Monoclinic K6TiCrO7 from first principles

The starting structure is that of K6Ti2O7 (Pc), with the Ti on one of its sites replaced by Cr.

VASP relaxed the atoms and the lattice in PBE+U, with PBE PAW potentials (O, K_sv, Ti_pv, Cr_pv), a 520 eV cutoff, Gaussian smearing of 0.05 eV, U = 3.7 eV on Cr d and 4×3×3 k-points along the computed cell's own vectors. r2SCAN was run once at that geometry, with no U, from the same starting spins. Its potential for Cr has the 3p shell in the core. The spins are collinear and spin–orbit coupling is left out, so no moment has an orbital part. An atom's moment is the part within a sphere round it, so the atoms' moments needn't add up to the cell's. In a test, such moments on V to Ni lay typically 0.2 to 0.4 μB from measured ordered moments. In a test, a search of spin orders like the one below ended with antiparallel spins for three in four known antiferromagnets, and with parallel ones for seven in eight ferromagnets.

Computing times, on virtual CPUs of a shared Intel Xeon server
Method | k-points | Work | Runs | Total CPU time
PBE+U (VASP) | 4×3×3 | 1 cell of 30 atoms, relaxed | 3 | 4 h
r2SCAN (VASP) | 4×3×3 | 1 cell of 30 atoms, fixed geometry | 1 | 2.7 h
A total includes any relaxation, mostly from another method's geometry, and further runs for band edges, spin states, other properties or references, whose cells and meshes can differ.

The PBE+U formation energy is against the pure elements, each relaxed by the same method but with no U on Cr. It includes the fitted corrections of Wang et al. (2021) that the Materials Project uses: −0.687 eV for each O and −1.999 eV for each Cr. In a test on known compounds, such values lay typically 0.05 eV per atom from measured enthalpies, and over 0.18 in one case of ten. It doesn't show whether the crystal is stable against other compounds.

Property | Method and value
Net spin moment of the 30-atom cell | PBE+U gives 4.00 μB, r2SCAN gives 4.00 μB
Formation energy | PBE+U gives −2.248 eV/atom
Volume | PBE+U gives 19.57 Å³ per atom

In PBE+U the state given has parallel spins, and a gap at the computed k-points. Its spins started with sizes of 0.6 μB on Ti and 4 μB on Cr. The crystal was first relaxed from a start with parallel spins, and one other pattern of signs was then tried at that geometry. The first state is the one given. The other had antiparallel spins that cancel, and lay within 1 meV per atom of Cr of it, above or below. So small a difference leaves the true order open. The relaxation kept the symmetry of the atoms and their starting spins. Any distortions of under 0.02 Å were then averaged out.

The crystal is monoclinic, Pc (No. 7), with a = 6.635 Å, b = 9.297 Å, c = 11.417 Å, β = 123.5°. These and the sites are of the conventional cell, and the computed one has 30 atoms.

Element | Site | Position | Spin moment in PBE+U (μB) | Spin moment in r2SCAN (μB)
O | 2a | 0.2711, 0.0789, 0.9912 | 0.00 | 0.00
O | 2a | 0.8150, 0.4527, 0.2914 | 0.00 | 0.02
O | 2a | 0.5497, 0.6544, 0.0564 | −0.02 | 0.01
O | 2a | 0.0726, 0.1571, 0.1639 | 0.00 | 0.00
O | 2a | 0.8089, 0.0515, 0.4310 | 0.00 | 0.00
O | 2a | 0.8071, 0.7471, 0.3575 | 0.00 | 0.01
O | 2a | 0.3522, 0.5801, 0.2270 | −0.02 | 0.01
K | 2a | 0.3677, 0.0960, 0.7896 | 0.00 | 0.00
K | 2a | 0.1030, 0.2233, 0.4034 | 0.00 | 0.00
K | 2a | 0.2499, 0.5988, 0.4259 | 0.00 | 0.00
K | 2a | 0.8998, 0.4554, 0.0783 | 0.00 | 0.00
K | 2a | 0.5163, 0.2785, 0.3147 | 0.00 | 0.00
K | 2a | 0.7171, 0.0462, 0.6377 | 0.00 | 0.00
Ti | 2a | 0.9981, 0.1084, 0.9900 | 0.01 | 0.01
Cr | 2a | 0.6168, 0.6048, 0.2248 | 1.95 | 1.82